Relaxed structures: PtAl

Hydrostatic pressure was applied to PtAl. The atoms and the lattice relaxed at each pressure.

PtAl (P213), relaxed in LAK (VASP):
{"group": "P2_13", "cell": {"a": 4.905}, "sites": [["Al", "4a", 0.1552, 0.3448, 0.6552], ["Pt", "4a", 0.156, 0.156, 0.156]]}

PtAl (P213), at 2.5 GPa, relaxed in PBEsol (VASP):
{"group": "P2_13", "cell": {"a": 4.849}, "sites": [["Al", "4a", 0.1557, 0.3443, 0.6557], ["Pt", "4a", 0.1542, 0.1542, 0.1542]]}

PtAl (P213), at 2.5 GPa, relaxed in LDA (GPAW):
{"group": "P2_13", "cell": {"a": 4.819}, "sites": [["Al", "4a", 0.1558, 0.3442, 0.6558], ["Pt", "4a", 0.154, 0.154, 0.154]]}

PtAl (P213), at 5 GPa, relaxed in PBEsol (VASP):
{"group": "P2_13", "cell": {"a": 4.831}, "sites": [["Al", "4a", 0.1556, 0.3444, 0.6556], ["Pt", "4a", 0.1542, 0.1542, 0.1542]]}

PtAl (P213), at 5 GPa, relaxed in LDA (GPAW):
{"group": "P2_13", "cell": {"a": 4.801}, "sites": [["Al", "4a", 0.1557, 0.3443, 0.6557], ["Pt", "4a", 0.154, 0.154, 0.154]]}

PtAl (P213), at 7.5 GPa, relaxed in PBEsol (VASP):
{"group": "P2_13", "cell": {"a": 4.813}, "sites": [["Al", "4a", 0.1554, 0.3446, 0.6554], ["Pt", "4a", 0.1542, 0.1542, 0.1542]]}

PtAl (P213), at 7.5 GPa, relaxed in LDA (GPAW):
{"group": "P2_13", "cell": {"a": 4.785}, "sites": [["Al", "4a", 0.1556, 0.3444, 0.6556], ["Pt", "4a", 0.154, 0.154, 0.154]]}

PtAl (P213), at 7.5 GPa, relaxed in LAK (VASP):
{"group": "P2_13", "cell": {"a": 4.845}, "sites": [["Al", "4a", 0.1549, 0.3451, 0.6549], ["Pt", "4a", 0.1556, 0.1556, 0.1556]]}
